Ta2IrPtCu2Al2 (P-4m2)

Ta2IrPtCu2Al2 was built from Zr2IrPtCu2Al2 (P-4m2) by replacing Zr by Ta.

Our DFT code relaxed the cell in r2SCAN, with our DFT code's soft PAW datasets, plane waves to 500 eV, Gaussian smearing of 0.1 eV. A copy was also relaxed with PBEsol (our DFT code) and the machine-learned potential PET-MAD-S 1.6.

Computing times, on virtual CPUs of a shared AMD EPYC server
Method | k-points | One run
r2SCAN (our DFT code) | 8×8×6 | 1.6 min on 1 CPU
r2SCAN (VASP) | 8×8×6 | not given
PBEsol (our DFT code) | 8×8×6 | 57 s on 1 CPU
TM (VASP) | 8×8×6 | not given
r2SCAN+SOC (our DFT code) | 8×8×6 | 94 s on 2 CPUs
HISS (our DFT code) | 7×7×5 | 82 s on 4 CPUs
HSE06 (our DFT code) | 7×7×5 | 69 s on 4 CPUs
PET-MAD-S 1.6 | n/a | under 1 s on 1 CPU
One run is the wall time to compute the 8-atom cell from scratch, at fixed geometry with those k-points, plus any analysis of its bands, orbitals and charges, which differs between methods.

The density of states is a broadened average over interpolated bands, and can be 20% or more from the value at the Fermi level itself.

The crystal is tetragonal (P-4m2). Its primitive cell in JSON:
{"lattice_angstrom": [[4.3799, 0.0, 0.0], [0.0, 4.3799, 0.0], [0.0, 0.0, 6.1577]], "species": ["Al", "Al", "Cu", "Cu", "Ta", "Ta", "Ir", "Pt"], "fractional": [[0.0, 0.5, 0.7495], [0.5, 0.0, 0.2505], [0.5, 0.5, 0.0], [0.0, 0.0, 0.5], [0.0, 0.5, 0.2454], [0.5, 0.0, 0.7546], [0.0, 0.0, 0.0], [0.5, 0.5, 0.5]]}

At 0 K, PBEsol finds it unstable, with imaginary vibration at the zone centre (down to 29i cm⁻¹).

Method | Formation energy (eV/atom) | Volume per atom (Å³) | Density of states at E_F (states/eV per atom) | Highest phonon at Γ (cm⁻¹)
r2SCAN | −0.493 | 14.77 | 0.37 | n/a
PBEsol | −0.440 | 14.61 | 0.39 | 296
PET-MAD-S 1.6 | −0.489 | 14.85 | n/a | 313

It has no band gap in r2SCAN. It has none in HISS or HSE06 either.